Relaxed structures: TiO2

Films of TiO2 with (001) faces were cut to different thicknesses. Each has the bulk's composition, and bare surfaces. The in-plane lattice was held at the bulk's, and all atoms relaxed.

The (001) surface of TiO2 (P21/c), 4.9 Å film, relaxed in PBEsol (Quantum ESPRESSO):
12
Lattice="4.7825 0 0 0 4.864 0 0 0 17.6448" pbc="T T F"
O 0.113 0.869 6.731
O 2.504 3.301 6.731
Ti 1.224 2.006 7.54
Ti 3.615 4.438 7.54
O 2.649 1.022 8.237
O 0.258 3.454 8.237
O 0.613 1.41 9.408
O 3.004 3.842 9.408
Ti 2.038 0.426 10.105
Ti 4.429 2.858 10.105
O 3.149 1.563 10.913
O 0.758 3.995 10.914

The (001) surface of TiO2 (P21/c), 7.4 Å film, relaxed in PBEsol (Quantum ESPRESSO):
18
Lattice="4.7825 0 0 0 4.864 0 0 0 20.1091" pbc="T T F"
O 0.033 0.938 6.66
O 2.424 3.37 6.66
Ti 1.139 2.07 7.476
Ti 3.53 4.502 7.476
O 2.562 1.084 8.197
O 0.17 3.516 8.197
O 0.476 1.424 9.296
O 2.868 3.856 9.296
Ti 1.848 0.435 10.055
Ti 4.24 2.867 10.054
O 3.22 1.424 10.813
O 0.829 3.856 10.813
O 1.135 1.084 11.912
O 3.526 3.516 11.912
Ti 2.558 2.07 12.633
Ti 0.166 4.502 12.633
O 3.664 0.938 13.449
O 1.272 3.37 13.449

The (001) surface of TiO2 (P21/c), 9.9 Å film, relaxed in PBEsol (Quantum ESPRESSO):
24
Lattice="4.7825 0 0 0 4.864 0 0 0 22.5734" pbc="T T F"
O 4.731 0.882 6.6
O 2.34 3.314 6.6
Ti 1.053 2.012 7.418
Ti 3.444 4.445 7.418
O 2.478 1.029 8.142
O 0.086 3.461 8.142
O 0.385 1.361 9.23
O 2.776 3.793 9.23
Ti 1.76 0.376 9.993
Ti 4.151 2.808 9.993
O 3.129 1.365 10.774
O 0.737 3.797 10.774
O 1.003 1.067 11.799
O 3.394 3.5 11.799
Ti 2.372 2.056 12.58
Ti 4.763 4.488 12.58
O 3.747 1.071 13.344
O 1.356 3.503 13.344
O 1.654 1.403 14.432
O 4.045 3.835 14.432
Ti 3.079 0.42 15.156
Ti 0.688 2.852 15.155
O 4.183 1.55 15.973
O 1.792 3.982 15.973

The (001) surface of TiO2 (P21/c), 12.3 Å film, relaxed in PBEsol (Quantum ESPRESSO):
30
Lattice="4.7825 0 0 0 4.864 0 0 0 25.0377" pbc="T T F"
O 4.643 0.916 6.542
O 2.252 3.348 6.542
Ti 0.965 2.046 7.36
Ti 3.356 4.478 7.36
O 2.39 1.063 8.084
O 4.782 3.495 8.085
O 0.296 1.394 9.171
O 2.688 3.826 9.171
Ti 1.673 0.411 9.935
Ti 4.064 2.843 9.936
O 3.043 1.398 10.719
O 0.653 3.829 10.72
O 0.911 1.108 11.732
O 3.304 3.54 11.733
Ti 2.283 2.092 12.518
Ti 4.675 4.524 12.519
O 3.654 1.108 13.305
O 1.265 3.54 13.305
O 1.522 1.397 14.318
O 3.915 3.83 14.319
Ti 2.894 0.411 15.102
Ti 0.503 2.843 15.102
O 4.27 1.394 15.867
O 1.88 3.826 15.867
O 2.176 1.063 16.953
O 4.569 3.495 16.953
Ti 3.602 2.046 17.677
Ti 1.211 4.478 17.678
O 4.706 0.916 18.495
O 2.316 3.348 18.496
